Monoclinic Cu4Zn2SiGeS8 from first principles

Cu4Zn2SiGeS8 was modelled from Cu2CdSiS4 (Pmn21) by replacing 50% of the Si by Ge in an ordered pattern, then replacing Cd by Zn.

HSE06: hybrid DFT, gave the structure
r2SCAN: meta-GGA DFT, relaxed for itself
SevenNet-l3i5: machine-learned potential, relaxed for itself

Computing times, on virtual CPUs of a shared AMD EPYC server
Method | k-points | One run
HSE06 | 2×2×2 | 72 s on 1 CPU
r2SCAN | 4×4×4 | 2.6 min on 1 CPU
r2SCAN+rVV10 | 4×4×4 | 94 s on 1 CPU
HISS | 3×3×3 | 2.8 min on 2 CPUs
SevenNet-l3i5 | n/a | under 1 s on 1 CPU
One run is the wall time to compute the 16-atom cell from scratch, at fixed geometry with those k-points, plus any analysis of its bands, orbitals and charges, which differs between methods. Semilocal runs correct the energies, forces and stresses of HSE06 and HISS for a coarse k-mesh, and a single run's time leaves them out.

The formation energy's elemental references include the S8 molecule. The HSE06 k-mesh is coarse, which can put its gap about 0.1 eV off.

data_Cu4Zn2SiGeS8
_symmetry_space_group_name_H-M 'Pm'
_symmetry_Int_Tables_number 6
_cell_length_a 6.178
_cell_length_b 7.406
_cell_length_c 6.514
_cell_angle_alpha 90
_cell_angle_beta 90.1
_cell_angle_gamma 90
loop_
_atom_site_label
_atom_site_fract_x
_atom_site_fract_y
_atom_site_fract_z
Ge1 0.0055 0 0.6687
Si1 0.5087 0.5 0.3306
S1 0.1245 0 0.3464
S2 0.6259 0.5 0.6391
S3 0.6439 0 0.6794
S4 0.1615 0.5 0.324
S5 0.1258 0.2435 0.8368
S6 0.6241 0.266 0.1692
Cu1 0.9985 0.2514 0.1725
Cu2 0.4981 0.2548 0.8289
Zn1 0.5061 0 0.3461
Zn2 0.0082 0.5 0.651

Method | Band gap (eV) | Formation energy (eV/atom) | Volume per atom (Å³) | Bulk modulus (GPa)
HSE06 | 2.13 | −0.646 | 18.62 | n/a
r2SCAN | 1.18 | −0.637 | 18.22 | n/a
SevenNet-l3i5 | n/a | −0.505 | 18.70 | 72

In HSE06 the gap is direct. The hybrid HISS in a DFT program disagrees on the band gap, giving 2.80 eV.

At 0 K, HSE06 finds no imaginary vibration at the zone centre.